Relaxed structures: HfNbGe2O8

Hydrostatic pressure was applied to HfNbGe2O8. The atoms and the lattice relaxed at each pressure.

HfNbGe2O8 (P-4m2), at 1.5 GPa, relaxed in PBE (VASP):
{"group": "P-4m2", "cell": {"a": 3.481, "c": 10.707}, "sites": [["Ge", "2f", 0.5, 0.5, 0.2574], ["Hf", "1d", 0, 0, 0.5], ["Nb", "1a", 0, 0, 0], ["O", "2g", 0, 0.5, 0.0777], ["O", "2g", 0, 0.5, 0.3316], ["O", "2g", 0, 0.5, 0.5908], ["O", "2g", 0, 0.5, 0.8354]]}

HfNbGe2O8 (P-4m2), at 3 GPa, relaxed in PBE (VASP):
{"group": "P-4m2", "cell": {"a": 3.474, "c": 10.643}, "sites": [["Ge", "2f", 0.5, 0.5, 0.2571], ["Hf", "1d", 0, 0, 0.5], ["Nb", "1a", 0, 0, 0], ["O", "2g", 0, 0.5, 0.0788], ["O", "2g", 0, 0.5, 0.332], ["O", "2g", 0, 0.5, 0.5917], ["O", "2g", 0, 0.5, 0.836]]}

HfNbGe2O8 (P-4m2), at 4.5 GPa, relaxed in PBE (VASP):
{"group": "P-4m2", "cell": {"a": 3.466, "c": 10.585}, "sites": [["Ge", "2f", 0.5, 0.5, 0.2569], ["Hf", "1d", 0, 0, 0.5], ["Nb", "1a", 0, 0, 0], ["O", "2g", 0, 0.5, 0.0798], ["O", "2g", 0, 0.5, 0.3324], ["O", "2g", 0, 0.5, 0.5924], ["O", "2g", 0, 0.5, 0.8365]]}
